Relaxed structures: ZrTi3Si2Ge2

In ZrTi3Si2Ge2, every Zr atom was replaced by V, Nb or Ta. Each began in the structure of ZrTi3Si2Ge2, and the atoms and the lattice relaxed within its symmetry.

ZrTi3Si2Ge2 (Pm), relaxed in r2SCAN+D3(BJ):
{"group": "Pm", "cell": {"a": 5.13, "b": 3.653, "c": 7.217, "beta": 110.7}, "sites": [["Ge", "1a", 0.5336, 0, 0.7124], ["Ge", "1b", 0.8688, 0.5, 0.28], ["Si", "1a", 0.5197, 0, 0.2032], ["Si", "1b", 0.8731, 0.5, 0.8048], ["Ti", "1a", 0.9907, 0, 0.0693], ["Ti", "1b", 0.4067, 0.5, 0.9326], ["Ti", "1b", 0.4162, 0.5, 0.4233], ["Zr", "1a", 0.9852, 0, 0.5743]]}

VTi3Si2Ge2 (Pm), relaxed in r2SCAN:
{"group": "Pm", "cell": {"a": 5.005, "b": 3.612, "c": 7.058, "beta": 110.42}, "sites": [["Ge", "1a", 0.807, 0, 0.2963], ["Ge", "1b", 0.584, 0.5, 0.7005], ["Si", "1a", 0.3216, 0, 0.7902], ["Si", "1b", 0.0847, 0.5, 0.2133], ["Ti", "1a", 0.9251, 0, 0.9346], ["Ti", "1b", 0.4796, 0.5, 0.0663], ["Ti", "1b", 0.999, 0.5, 0.5746], ["V", "1a", 0.393, 0, 0.4242]]}

VTi3Si2Ge2 (Pm), relaxed in PBEsol:
{"group": "Pm", "cell": {"a": 4.98, "b": 3.602, "c": 7.002, "beta": 110.79}, "sites": [["Ge", "1a", 0.5109, 0, 0.7036], ["Ge", "1b", 0.8831, 0.5, 0.2996], ["Si", "1a", 0.5302, 0, 0.2094], ["Si", "1b", 0.8726, 0.5, 0.7871], ["Ti", "1a", 0.9903, 0, 0.066], ["Ti", "1b", 0.4134, 0.5, 0.9334], ["Ti", "1b", 0.4224, 0.5, 0.4256], ["V", "1a", 0.9711, 0, 0.5753]]}

VTi3Si2Ge2 (Pm), relaxed in r2SCAN+D3(BJ):
{"group": "Pm", "cell": {"a": 4.977, "b": 3.594, "c": 7.008, "beta": 110.67}, "sites": [["Ge", "1a", 0.8082, 0, 0.296], ["Ge", "1b", 0.583, 0.5, 0.7008], ["Si", "1a", 0.3218, 0, 0.7902], ["Si", "1b", 0.0845, 0.5, 0.2133], ["Ti", "1a", 0.9249, 0, 0.9339], ["Ti", "1b", 0.4793, 0.5, 0.0668], ["Ti", "1b", 0.997, 0.5, 0.5747], ["V", "1a", 0.3954, 0, 0.4242]]}

NbTi3Si2Ge2 (Pm), relaxed in r2SCAN:
{"group": "Pm", "cell": {"a": 5.07, "b": 3.652, "c": 7.158, "beta": 110.62}, "sites": [["Ge", "1a", 0.8149, 0, 0.2908], ["Ge", "1b", 0.5887, 0.5, 0.7135], ["Nb", "1a", 0.4027, 0, 0.4252], ["Si", "1a", 0.3176, 0, 0.7929], ["Si", "1b", 0.0751, 0.5, 0.2033], ["Ti", "1a", 0.9236, 0, 0.9331], ["Ti", "1b", 0.4775, 0.5, 0.067], ["Ti", "1b", 0.9939, 0.5, 0.5742]]}

NbTi3Si2Ge2 (Pm), relaxed in PBEsol:
{"group": "Pm", "cell": {"a": 5.046, "b": 3.64, "c": 7.087, "beta": 110.64}, "sites": [["Ge", "1a", 0.5241, 0, 0.7091], ["Ge", "1b", 0.8753, 0.5, 0.2862], ["Nb", "1a", 0.9785, 0, 0.5743], ["Si", "1a", 0.5236, 0, 0.2068], ["Si", "1b", 0.873, 0.5, 0.7975], ["Ti", "1a", 0.9903, 0, 0.0674], ["Ti", "1b", 0.4105, 0.5, 0.9326], ["Ti", "1b", 0.4187, 0.5, 0.4262]]}

NbTi3Si2Ge2 (Pm), relaxed in r2SCAN+D3(BJ):
{"group": "Pm", "cell": {"a": 5.043, "b": 3.633, "c": 7.107, "beta": 110.74}, "sites": [["Ge", "1a", 0.5251, 0, 0.7095], ["Ge", "1b", 0.8742, 0.5, 0.2859], ["Nb", "1a", 0.9788, 0, 0.5747], ["Si", "1a", 0.5249, 0, 0.2071], ["Si", "1b", 0.8715, 0.5, 0.7969], ["Ti", "1a", 0.9911, 0, 0.0674], ["Ti", "1b", 0.4098, 0.5, 0.9326], ["Ti", "1b", 0.4186, 0.5, 0.4259]]}

TaTi3Si2Ge2 (Pm), relaxed in PBEsol:
{"group": "Pm", "cell": {"a": 5.039, "b": 3.643, "c": 7.07, "beta": 110.72}, "sites": [["Ge", "1a", 0.5236, 0, 0.7089], ["Ge", "1b", 0.8763, 0.5, 0.286], ["Si", "1a", 0.5237, 0, 0.2069], ["Si", "1b", 0.8728, 0.5, 0.7979], ["Ta", "1a", 0.9782, 0, 0.5747], ["Ti", "1a", 0.991, 0, 0.0672], ["Ti", "1b", 0.4092, 0.5, 0.9315], ["Ti", "1b", 0.4191, 0.5, 0.4269]]}

TaTi3Si2Ge2 (Pm), relaxed in r2SCAN+D3(BJ):
{"group": "Pm", "cell": {"a": 5.035, "b": 3.635, "c": 7.086, "beta": 110.78}, "sites": [["Ge", "1a", 0.8152, 0, 0.2909], ["Ge", "1b", 0.5893, 0.5, 0.7138], ["Si", "1a", 0.318, 0, 0.7927], ["Si", "1b", 0.0742, 0.5, 0.2029], ["Ta", "1a", 0.4033, 0, 0.4249], ["Ti", "1a", 0.9246, 0, 0.9327], ["Ti", "1b", 0.4769, 0.5, 0.0685], ["Ti", "1b", 0.9926, 0.5, 0.5735]]}

VTi3Si2Ge2 (Pm), held on the lattice of ZrTi3Si2Ge2, relaxed in r2SCAN:
{"group": "Pm", "cell": {"a": 5.158, "b": 3.671, "c": 7.276, "beta": 110.74}, "sites": [["Ge", "1a", 0.8048, 0, 0.2967], ["Ge", "1b", 0.5856, 0.5, 0.7], ["Si", "1a", 0.321, 0, 0.7903], ["Si", "1b", 0.086, 0.5, 0.2134], ["Ti", "1a", 0.9269, 0, 0.9364], ["Ti", "1b", 0.0018, 0.5, 0.5741], ["Ti", "1b", 0.4798, 0.5, 0.0652], ["V", "1a", 0.388, 0, 0.424]]}

VTi3Si2Ge2 (Pm), held on the lattice of ZrTi3Si2Ge2, relaxed in PBEsol:
{"group": "Pm", "cell": {"a": 5.127, "b": 3.657, "c": 7.198, "beta": 110.63}, "sites": [["Ge", "1a", 0.5086, 0, 0.7032], ["Ge", "1b", 0.8849, 0.5, 0.3002], ["Si", "1a", 0.5295, 0, 0.2093], ["Si", "1b", 0.8736, 0.5, 0.787], ["Ti", "1a", 0.9902, 0, 0.0643], ["Ti", "1b", 0.4146, 0.5, 0.9345], ["Ti", "1b", 0.4248, 0.5, 0.4258], ["V", "1a", 0.9676, 0, 0.5757]]}

VTi3Si2Ge2 (Pm), held on the lattice of ZrTi3Si2Ge2, relaxed in r2SCAN+D3(BJ):
{"group": "Pm", "cell": {"a": 5.13, "b": 3.653, "c": 7.217, "beta": 110.7}, "sites": [["Ge", "1a", 0.5099, 0, 0.7036], ["Ge", "1b", 0.8841, 0.5, 0.2998], ["Si", "1a", 0.5307, 0, 0.2097], ["Si", "1b", 0.8724, 0.5, 0.7866], ["Ti", "1a", 0.9909, 0, 0.0646], ["Ti", "1b", 0.4136, 0.5, 0.9342], ["Ti", "1b", 0.4249, 0.5, 0.4256], ["V", "1a", 0.9674, 0, 0.576]]}
